Rb3CO3F (P63/m)

This crystal was built from Tl3CO3F (P21/m) by replacing Tl by Rb.

Method
Our DFT code relaxed the cell in HSE06, with our DFT code's soft PAW datasets, plane waves to 420 eV, Gaussian smearing of 0.02 eV, and energies, forces and stresses corrected to twice the k-points along each axis by r2SCAN's change. A copy was also relaxed with r2SCAN (our DFT code) and the machine-learned potential SevenNet-0.

Computing times, on virtual CPUs of a shared Intel Xeon server
Method | k-points | One run
HSE06 (our DFT code) | 2×3×2 | 68 s on 1 CPU
r2SCAN (our DFT code) | 4×5×4 | 66 s on 1 CPU
r2SCAN (our DFT code, second run) | 4×5×4 | 46 s on 1 CPU
DD-RSH-CAM (VASP) | 2×3×2 | not given
SevenNet-0 | n/a | under 1 s on 1 CPU
One run is the wall time to compute the 16-atom cell from scratch, at fixed geometry with those k-points, plus any analysis of its bands, orbitals and charges, which differs between methods. One run of DD-RSH-CAM (VASP) leaves out the run for its permittivity. Semilocal runs correct the energies, forces and stresses of HSE06 (our DFT code) for a coarse k-mesh, and a single run's time leaves them out.

The formation energy's elemental references include diamond-cubic C. The HSE06 k-mesh is coarse, which can put its gap about 0.05 eV off.

Structure
The crystal is hexagonal (P63/m). Its primitive cell in POSCAR format:
Rb3CO3F
1.0
7.6477 0 -0.0027
0 6.1233 0
-3.8215 0 6.6245
C O F Rb
2 6 2 6
Direct
0.6667 0.75 0.3333
0.3333 0.25 0.6667
0.4966 0.75 0.1662
0.5034 0.25 0.8338
0.6696 0.75 0.5034
0.3304 0.25 0.4966
0.8338 0.75 0.3304
0.1662 0.25 0.6696
0 0.5 0
0 0 0
0.1044 0.75 0.7718
0.8956 0.25 0.2282
0.2282 0.75 0.3326
0.7718 0.25 0.6674
0.6674 0.75 0.8956
0.3326 0.25 0.1044

Stability
At 0 K, HSE06 finds it unstable, with imaginary vibration at the zone centre (down to 37i cm⁻¹), though r2SCAN finds no imaginary vibration at the zone centre.

Properties
Property | HSE06 | r2SCAN | SevenNet-0
Band gap (eV) | 4.92 | 4.12 | n/a
Formation energy (eV/atom) | −1.996 | −2.122 | −1.984
Volume per atom (Å³) | 19.38 | 18.54 | 20.08
Bulk modulus (GPa) | n/a | n/a | 20
Harmonic-mean electron mass (m_e) | n/a | 0.559 | n/a

In HSE06 the gap is direct. The hybrid DD-RSH-CAM in the program VASP disagrees on the band gap, giving 8.26 eV.